Zr2CdAu (P21/m)

Zr2CdAu was built from TiAu (P4/nmm) by making a 4 + 4 superlattice of Au and Cd (100) planes, then replacing Ti by Zr.

The geometry is from r2SCAN (VASP, 450 eV cutoff) under symmetry constraints. Values from PBEsol (GPAW) and the machine-learned potential PET-OMat-S follow a separate relaxation.

Computing times, on virtual CPUs of a shared Intel Xeon server
Method | k-points | One run
r2SCAN (VASP) | 10×5×2 | not given
r2SCAN (GPAW) | 10×5×2 | 33 min on 8 CPUs
PBEsol (GPAW) | 10×5×2 | 4.3 min on 8 CPUs
PET-OMat-S | n/a | under 1 s on 1 CPU
One run is the wall time to compute the 16-atom cell from scratch, at fixed geometry with those k-points, plus any analysis of its bands, orbitals and charges, which differs between methods.

The density of states is a broadened average over interpolated bands, and can be 20% or more from the value at the Fermi level itself.

The crystal is monoclinic (P21/m). Its primitive cell in extended XYZ format, in Å:
16
Lattice="3.4556 0 0 0 6.5089 0.0032 0 0.0067 14.8859" pbc="T T T"
Zr 0 5.657 1.64
Zr 0 5.72 5.66
Zr 0 5.539 9.522
Zr 0 5.5 12.975
Zr 1.728 0.981 14.671
Zr 1.728 0.793 3.647
Zr 1.728 0.857 7.667
Zr 1.728 1.019 11.218
Cd 0 2.488 1.781
Cd 0 2.429 5.61
Cd 1.728 4.084 3.697
Cd 1.728 4.025 7.526
Au 0 2.435 9.346
Au 0 2.487 13.003
Au 1.728 4.085 14.847
Au 1.728 4.033 11.189

At 0 K, PET-OMat-S finds no imaginary vibration in a supercell of 32 atoms.

Method | Formation energy (eV/atom) | Volume per atom (Å³) | Bulk modulus (GPa) | Density of states within 0.4 eV of E_F (states/eV per atom)
r2SCAN | −0.335 | 20.93 | n/a | 0.59
PBEsol | −0.331 | 20.21 | n/a | 0.66
PET-OMat-S | −0.313 | 21.23 | 97 | n/a

It has no band gap in r2SCAN, and the states at the Fermi level are mainly Zr d.